RbKCl4 (P-1)

RbKCl4 was modelled from KCl2 (C2/m) by replacing 50% of the K by Rb in an ordered pattern.

Structure relaxed by PBEsol in the program VASP. Also run on that structure: G0W0@r2SCAN (VASP) and r2SCAN (GPAW). Relaxed separately: the machine-learned potential PET-MAD-S 1.6.

Computing times, on virtual CPUs of a shared AMD EPYC server
Method | k-points | One run
PBEsol (VASP) | 4×4×3 | not given
r2SCAN (GPAW) | 4×4×3 | 23 min on 8 CPUs
HSE06 (VASP) | 2×2×2 | not given
HSEsol (VASP) | 2×2×2 | not given
G0W0@r2SCAN (VASP) | 2×2×2 | not given
evGW0@r2SCAN (VASP) | 2×2×2 | not given
PET-MAD-S 1.6 | n/a | under 1 s on 1 CPU
One run is the wall time to compute the 12-atom cell from scratch, at fixed geometry with those k-points, plus any analysis of its bands, orbitals and charges, which differs between methods.

The G0W0@r2SCAN gap is rough, as its basis and k-mesh aren't fully converged.

Band gap (eV): PBEsol gives 2.71, G0W0@r2SCAN gives 5.37, r2SCAN gives 2.96
Formation energy (eV/atom): PBEsol gives −1.382, PET-MAD-S 1.6 gives −1.543
Volume per atom (Å³): PBEsol gives 33.13, PET-MAD-S 1.6 gives 34.14
Bulk modulus (GPa): PET-MAD-S 1.6 gives 13

In PBEsol the gap is direct in this ordered cell; the valence edge is mainly Cl p; the conduction edge is mainly Cl p. The self-consistent evGW0@r2SCAN in the program VASP gives a band gap of 5.78 eV.

At 0 K, PET-MAD-S 1.6 finds no imaginary vibration in a supercell of 48 atoms. Its PBEsol energy of mixing from KCl2 and RbCl2 in the C2/m structure is +4 meV/atom.

The crystal is triclinic (P-1). Its primitive cell in POSCAR format:
RbKCl4
1.0
-0.0777 -4.4458 4.5152
0.074 -4.4469 -4.5167
9.9042 2.2275 -0.143
Cl Rb K
8 2 2
Direct
0.2995 0.0255 0.642
0.7937 0.5239 0.6402
0.2005 0.4745 0.358
0.7063 0.9761 0.3598
0.2651 0.1818 0.9003
0.7677 0.6862 0.9004
0.2349 0.3182 0.0997
0.7323 0.8138 0.0996
0.195 0.9619 0.3115
0.305 0.5381 0.6885
0.6934 0.4672 0.3257
0.8066 0.0328 0.6743

K has 7 Cl at 3.11 to 3.42 Å; Rb has 7 Cl at 3.19 to 3.36 Å.